Crystal record: SrFeCdBi (I4/mmm)

SrFeCdBi was modelled from SrMnPbBi (I4/mmm; itself made from SrMnBi2 by substitution) by replacing Mn by Fe, then replacing Pb by Cd.

Method
PBEsol: plane-wave DFT (VASP), gave the structure
MACE-MPA-0: machine-learned potential, relaxed for itself
r2SCAN: meta-GGA DFT (VASP), at the PBEsol geometry

Computing times, on virtual CPUs of a shared server
Method | k-points | One run
PBEsol (VASP) | 8×8×8 | 3.3 min on 8 CPUs
r2SCAN (VASP) | 8×8×8 | 26 min on 6 CPUs
MACE-MPA-0 | n/a | under 1 s on 1 CPU
One run is the wall time to compute the 8-atom cell from scratch, at fixed geometry with those k-points, plus any analysis of its bands, orbitals and charges, which differs between methods.

A machine-learned potential finds that this structure, once disturbed, distorts and gains at least 63 meV per atom. The density of states is a broadened average over interpolated bands, and can be 20% or more from the value at the Fermi level itself. Bulk SrFeCdBi was computed with one antiparallel order, which can lower its symmetry. At its relaxed geometry under PBEsol, the parallel order ends within 15 meV per magnetic atom, so the true order is left open. The k-mesh alone can make changes of about 3% in the density of states, so its trend here is hardly resolved.

Structure
The crystal is tetragonal (I4/mmm). Its primitive cell in extended XYZ format, in Å:
8
Lattice="0 -4.4101 0 -4.4101 0 0 2.205 -2.205 -10.61" pbc="T T T"
Fe -2.205 -4.41 -5.305
Fe 0 -2.205 -5.305
Sr -2.205 -2.205 -7.911
Sr 0 -4.41 -2.699
Cd 0 -2.205 0
Cd -2.205 0 0
Bi -2.205 -2.205 -3.839
Bi 0 -4.41 -6.771

Stability
At 0 K, MACE-MPA-0 finds it unstable, with imaginary vibration at the zone centre (down to 53i cm⁻¹).

Properties
Property | PBEsol | MACE-MPA-0 | r2SCAN
Formation energy (eV/atom) | −0.051 | −0.044 | n/a
Volume per atom (Å³) | 25.79 | 27.13 | n/a
Density of states at E_F (states/eV per atom) | 1.10 | n/a | 0.87

It has no band gap in PBEsol, and the states at the Fermi level are mainly Fe d.